Magnetic moments of Li3Ni2VO6 (C2/m)

The starting structure is that of Li3CoNi2O6 (C2/m), with Co replaced by V.

Method
VASP relaxed the atoms and the lattice in PBE+U, with PBE PAW potentials (Li_sv, O, V_pv, Ni_pv), a 520 eV cutoff, Gaussian smearing of 0.05 eV, U = 3.25 eV on V d, U = 6.2 eV on Ni d and 8×4×8 k-points along the computed cell's own vectors. r2SCAN was run once at that geometry, with no U, from the same starting spins. The spins are collinear and spin–orbit coupling is left out, so no moment has an orbital part. An atom's moment is the part within a sphere round it, so the atoms' moments needn't add up to the cell's. In a test, such moments on V to Ni lay typically 0.2 to 0.4 μB from measured ordered moments. In a test, a search of spin orders like the one below ended with antiparallel spins for three in four known antiferromagnets, and with parallel ones for seven in eight ferromagnets.

Computing times, on virtual CPUs of a shared server
Method | k-points | Work | Runs | Total CPU time
PBE+U (VASP) | 8×4×8 | 1 cell of 12 atoms, relaxed | 23 | 11 h
r2SCAN (VASP) | 8×4×8 | 1 cell of 12 atoms, fixed geometry | 1 | 27 min
A total includes any relaxation, mostly from another method's geometry, and further runs for band edges, spin states, other properties or references, whose cells and meshes can differ.

A machine-learned potential finds that the relaxed structure, once disturbed, distorts and gains about 9 meV per atom or more. In a metal, r2SCAN tends to overstate moments. The PBE+U formation energy is against the pure elements, each relaxed by the same method but with no U on V or Ni. It includes the fitted corrections of Wang et al. (2021) that the Materials Project uses: −0.687 eV for each O, −1.700 eV for each V and −2.541 eV for each Ni. In a test on known compounds, such values lay typically 0.05 eV per atom from measured enthalpies, and over 0.18 in one case of ten. It doesn't show whether the crystal is stable against other compounds.

Structure
The crystal is monoclinic (C2/m). Its 12-atom cell in JSON:
{"lattice_angstrom": [[0.0, 2.9258, 0.0], [-1.3389, 0.0, 5.888], [6.3555, -1.4629, -0.0592]], "species": ["Li", "Li", "Li", "O", "O", "O", "O", "O", "O", "V", "Ni", "Ni"], "fractional": [[0.0, 0.0, 0.0], [0.6689, 0.3119, 0.3379], [0.3311, 0.6881, 0.6621], [0.1501, 0.5829, 0.3002], [0.8499, 0.4171, 0.6998], [0.4973, 0.7167, 0.9947], [0.8356, 0.9246, 0.6712], [0.5027, 0.2833, 0.0053], [0.1644, 0.0754, 0.3288], [0.0, 0.5, 0.0], [0.6698, 0.8465, 0.3396], [0.3302, 0.1535, 0.6604]]}

Spin moments in μB, in the same order of atoms:
PBE+U: 0.00 0.00 0.00 −0.01 −0.01 0.01 0.06 0.01 0.06 0.36 1.73 1.73
r2SCAN: 0.00 0.00 0.00 0.00 0.00 0.04 0.15 0.04 0.15 0.47 1.52 1.52

Results
Property | Method and value
Net spin moment of the 12-atom cell | PBE+U gives 4.00 μB, r2SCAN gives 4.00 μB
Formation energy | PBE+U gives −1.935 eV/atom
Volume | PBE+U gives 9.10 Å³ per atom

In PBE+U the state given has parallel spins, and no gap or one of under 0.1 eV. Its spins started with sizes of 3 μB on V and 3 μB on Ni. The crystal was first relaxed from a start with parallel spins, and two other patterns of signs were then tried at that geometry. The first state is the one given. The nearest other had antiparallel spins that cancel, and lay 5 meV per atom of Ni or V above it. So small a difference leaves the true order open. The relaxation kept the symmetry of the atoms and their starting spins. Any distortions of under 0.02 Å were then averaged out.